Monoclinic Be2Si2P3Sb from first principles

This crystal was built from Be2Ge2P3As (C2) by replacing As by Sb, then replacing Ge by Si.

Our DFT code relaxed the cell in HSE06, with our DFT code's soft PAW datasets, plane waves to 420 eV, Gaussian smearing of 0.02 eV. A copy was also relaxed with r2SCAN (our DFT code), PBEsol+SOC (our DFT code) and the machine-learned potential MACE-MPA-0.

Computing times, on virtual CPUs of a shared AMD EPYC server
Method | k-points | One run
HSE06 (our DFT code) | 5×5×5 | 86 s on 2 CPUs
r2SCAN (our DFT code) | 5×5×5 | 48 s on 1 CPU
PBEsol+SOC (our DFT code) | 5×5×5 | 60 s on 1 CPU
SCAN+rVV10 (VASP) | 5×5×5 | not given
MACE-MPA-0 | n/a | under 1 s on 1 CPU
One run is the wall time to compute the 8-atom cell from scratch, at fixed geometry with those k-points, plus any analysis of its bands, orbitals and charges, which differs between methods.

The formation energy's elemental references include orthorhombic P.

data_Be2Si2P3Sb
_symmetry_space_group_name_H-M 'C2'
_symmetry_Int_Tables_number 5
_cell_length_a 11.709
_cell_length_b 5.272
_cell_length_c 5.281
_cell_angle_alpha 90
_cell_angle_beta 116.31
_cell_angle_gamma 90
loop_
_atom_site_label
_atom_site_fract_x
_atom_site_fract_y
_atom_site_fract_z
Be1 0.3664 0.4869 0.139
P1 0 0.7757 0.5
P2 0.2503 0.7591 0.2393
Si1 0.3691 0.0267 0.602
Sb1 0 0.2334 0

Be has 3 P at 2.16 to 2.21 and 1 Sb at 2.39 Å; Si has 3 P at 2.26 to 2.29 and 1 Sb at 2.51 Å.

At 0 K, HSE06 finds no imaginary vibration at the zone centre.

Property | HSE06 | r2SCAN | PBEsol+SOC | MACE-MPA-0
Band gap (eV) | 1.37 | 1.02 | 0.53 | n/a
Formation energy (eV/atom) | −0.287 | −0.280 | −0.223 | −0.224
Volume per atom (Å³) | 18.26 | 18.41 | 18.13 | 18.54
Bulk modulus (GPa) | n/a | n/a | n/a | 82
Harmonic-mean electron mass (m_e) | n/a | 0.293 | 0.267 | n/a
Harmonic-mean hole mass (m_e) | n/a | 0.29 | 0.25 | n/a
Shear modulus (GPa) | n/a | n/a | n/a | 46

In HSE06 the gap is indirect.